Relaxed structures: VCoSi

One point defect at a time was put into VCoSi: Co-on-V antisite; V-on-Co antisite. The perfect cell has 24 atoms. Its lattice was held, and the atoms relaxed.

A neutral Co-on-V antisite in VCoSi (F-43m), 24-atom cell, relaxed in PBE (GPAW):
{"group": "F-43m", "cell": {"a": 10.857}, "sites": [["Co", "4a", 0, 0, 0], ["Co", "16e", 0.1242, 0.1242, 0.1242], ["Co", "16e", 0.1254, 0.1254, 0.6254], ["Si", "4c", 0.25, 0.25, 0.25], ["Si", "4d", 0.25, 0.25, 0.75], ["Si", "24f", 0, 0, 0.2504], ["V", "4b", 0, 0, 0.5], ["V", "24g", 0.0012, 0.25, 0.75]]}

A neutral V-on-Co antisite in VCoSi (F-43m), 24-atom cell, spin-polarized, relaxed in PBE (GPAW):
{"group": "F-43m", "cell": {"a": 10.857}, "sites": [["Co", "4b", 0, 0, 0.5], ["Co", "24g", 0.0001, 0.25, 0.25], ["Si", "16e", 0.1247, 0.1247, 0.6247], ["Si", "16e", 0.1291, 0.1291, 0.1291], ["V", "4a", 0, 0, 0], ["V", "16e", 0.1245, 0.1245, 0.3755], ["V", "16e", 0.1263, 0.1263, 0.8737]]}
